Relaxed structures: InAlSb2

The amount of Hf in InAlSb2 was varied, by putting it in place of one In atom (site 1 of 2) in cells of 32 and 16 atoms. In each cell the atoms and the lattice relaxed.

InAlSb2 (Cm), relaxed in PBEsol (VASP):
{"group": "Cm", "cell": {"a": 14.853, "b": 4.487, "c": 7.757, "beta": 100.03}, "sites": [["Al", "2a", 0.2514, 0, 0.7533], ["Al", "2a", 0.4981, 0.5, 0.9955], ["In", "2a", 0.0019, 0.5, 0.5054], ["In", "2a", 0.2484, 0.5, 0.2458], ["Sb", "2a", 0.1806, 0, 0.0473], ["Sb", "2a", 0.1945, 0.5, 0.5764], ["Sb", "2a", 0.4344, 0, 0.8241], ["Sb", "2a", 0.4407, 0.5, 0.3023]]}

Hf substituting for In (site 1 of 2) in InAlSb2 (Cm), 12.5% Hf, spin-polarized, relaxed in PBEsol (VASP):
32
Lattice="6.0888 -2.2341 7.6919 7.4357 6.708 0.0066 -8.7744 2.2289 7.6739" pbc="T T T"
In 3.353 2.231 1.903
Sb 6.153 6.687 2.333
In -0.65 2.235 3.874
In 6.789 4.437 3.892
Sb 2.113 2.237 4.435
Sb 9.554 4.471 4.446
Sb 2.123 6.705 4.425
Al 2.701 0.001 5.802
Al -4.699 2.221 5.79
Al 2.72 4.473 5.791
Sb 5.339 -0.001 6.326
Sb -2.074 2.23 6.315
Sb 5.347 4.459 6.325
Al -1.357 4.476 7.62
Al 6.073 6.694 7.627
Al 6.064 2.236 7.669
Al 13.504 4.475 7.679
Sb -6.152 2.23 8.035
Sb 1.281 4.476 8.041
Sb 1.271 -0.013 8.054
Sb 8.711 2.235 8.061
In 2.012 2.236 9.563
In 9.46 4.465 9.59
In 2.014 6.708 9.584
Sb 4.796 2.254 10.016
Sb -2.611 4.395 9.987
Sb 4.825 6.777 9.998
Hf -1.972 2.233 11.595
In 5.441 4.505 11.575
Sb 0.771 2.232 12.124
Al 1.39 4.474 13.489
Sb 4.012 4.483 14.015

Hf substituting for In (site 1 of 2) in InAlSb2 (Cm), 25% Hf, spin-polarized, relaxed in PBEsol (VASP):
16
Lattice="7.4317 -2.2395 0.0028 -1.3506 4.4715 7.6866 -1.3447 -4.467 7.6851" pbc="T T T"
Sb 6.152 -2.152 2.307
Hf -0.609 2.213 3.945
Sb 2.097 -2.234 4.429
Al 2.727 -4.443 5.805
Al 2.701 -0.018 5.806
Sb 5.349 -4.463 6.311
Sb 5.334 -0.009 6.328
Al 6.062 -2.251 7.652
Sb 1.264 -4.467 8.038
Sb 1.273 0.01 8.061
In 2.014 -2.239 9.572
In 1.994 2.253 9.59
Sb 4.822 -2.346 10.024
In 5.405 -0.002 11.527
Sb 0.79 -2.227 12.137
Al 4.707 -2.219 15.313
